Crystal record: MnGeO3 (R32)

This crystal was built from NiGeO3 (R-3) by rearranging the Ni and Ge atoms into a pattern of space group R32, then replacing Ni by Mn.

How was it computed?
The DFT code relaxed the cell in r2SCAN, with the DFT code's soft PAW datasets, plane waves to 500 eV, Gaussian smearing of 0.1 eV. A copy was also relaxed with the hybrid HSE06.

Computing times, on virtual CPUs of a shared AMD EPYC server
Method | k-points | One run
r2SCAN | 8×8×8 | 2.6 min on 1 CPU
r2SCAN+rVV10 | 8×8×8 | 84 s on 1 CPU
HSE06 | 3×3×3 | 78 s on 1 CPU
PBEsol+DMFT (w2dynamics) | 10×10×10 | not given
One run is the wall time to compute the 10-atom cell from scratch, at fixed geometry with those k-points, plus any analysis of its bands, orbitals and charges, which differs between methods. Semilocal runs correct the energies, forces and stresses of HSE06 for a coarse k-mesh, and a single run's time leaves them out. DMFT's k-points and times are for primitive cells, which can have fewer atoms, and one run covers its bands and all the iterations of its loop.

The formation energy's elemental references include antiferromagnetic fcc Mn. The HSE06 k-mesh is coarse, which can put its gap about 0.05 eV off. Bulk MnGeO3 was computed with parallel spins. At its relaxed geometry under PBEsol, the lower of two antiparallel starts ends about 120 meV per magnetic atom lower, so the moment, gap and stability given are not the ground state's.

What does the calculation predict?
Property | Method and value
Band gap (eV) | r2SCAN gives 0.21, HSE06 gives 1.77
Formation energy (eV/atom) | r2SCAN gives −1.797, HSE06 gives −1.732
Spin moment per atom (μB) | r2SCAN gives 1.00, HSE06 gives 1.00
Volume per atom (Å³) | r2SCAN gives 10.33, HSE06 gives 10.31

The r2SCAN gap is so narrow that the bands may be crossed or inverted. Dynamical mean-field theory (PBEsol+DMFT in w2dynamics; U = 6.8 eV and J = 0.76 eV on Mn d; a static U of 8 eV on O p) describes the paramagnet at 600 K. Such results depend on U and J, and a gap is typically 0.6 eV off. The paramagnet is an insulator, whose gap is set by a wide band with few states. It has a gap of about 2.4 eV and unscreened d moments of up to 4.8 μB.

What has been measured?
A sample of this composition has been made, with a cell that fits R-3 (Ross et al., 1991).

What is known of its stability?
At 0 K, PBEsol in a DFT program finds no imaginary vibration at the zone centre.

Where are the atoms?
The crystal is trigonal (R32). Its primitive cell in POSCAR format:
MnGeO3
1.0
2.5832 1.4914 4.4677
-2.5832 1.4914 4.4677
0 -2.9828 4.4677
O Mn Ge
6 2 2
Direct
0.4073 0.7277 0.0996
0.525 0.2277 0.9818
0.7534 0.0739 0.4073
0.2534 0.9561 0.525
0.0996 0.3816 0.7534
0.9818 0.4994 0.2534
0.8645 0.8389 0.8645
0.6423 0.6166 0.6423
0.152 0.1263 0.152
0.3549 0.3292 0.3549